ZrNb4N5 (C2/m)

This crystal was modelled from TiNb4N5 (C2/m; itself made from NbN by substitution) by replacing Ti by Zr.

Method
VASP relaxed the cell in r2SCAN, with PBE PAW potentials (N, Zr_sv, Nb_sv), a 520 eV cutoff, Gaussian smearing of 0.1 eV. A copy was also relaxed with PBEsol (VASP) and the machine-learned potential PET-OMat-S.

Computing times, on virtual CPUs of a shared Intel Xeon server
Method | k-points | One run
r2SCAN (VASP) | 10×10×10 | 3.1 min on 16 CPUs
PBEsol (VASP) | 10×10×10 | 2.6 min on 6 CPUs
PET-OMat-S | n/a | under 1 s on 1 CPU
One run is the wall time to compute the 10-atom cell from scratch, at fixed geometry with those k-points, plus any analysis of its bands, orbitals and charges, which differs between methods.

A machine-learned potential finds that this structure, once disturbed, distorts and gains at least 31 meV per atom. The density of states is a broadened average over interpolated bands, and can be 20% or more from the value at the Fermi level itself.

Structure
The crystal is monoclinic (C2/m). Its primitive cell in extended XYZ format, in Å:
10
Lattice="0 -3.1228 0 -5.2967 1.5614 -0.0918 -1.5628 1.5614 -6.7113" pbc="T T T"
N -3.834 0 -0.779
N -0.897 0 -1.987
N -3.43 1.561 -3.402
N -5.962 0 -4.816
N -3.026 0 -6.024
Zr 0 0 0
Nb -4.882 0 -2.945
Nb -1.978 0 -3.859
Nb -4.454 1.561 -5.365
Nb -2.405 -1.561 -1.439

Stability
At 0 K, PET-OMat-S finds it unstable, with imaginary vibration in a supercell of 80 atoms (down to 140i cm⁻¹).

Properties
Property | Method and value
Formation energy (eV/atom) | r2SCAN gives −1.339, PBEsol gives −1.371, PET-OMat-S gives −1.117
Volume per atom (Å³) | r2SCAN gives 11.06, PBEsol gives 10.75, PET-OMat-S gives 11.31
Bulk modulus (GPa) | PET-OMat-S gives 266
Density of states at E_F (states/eV per atom) | r2SCAN gives 0.38, PBEsol gives 0.41

It has no band gap in r2SCAN, and the states at the Fermi level are mainly Nb d.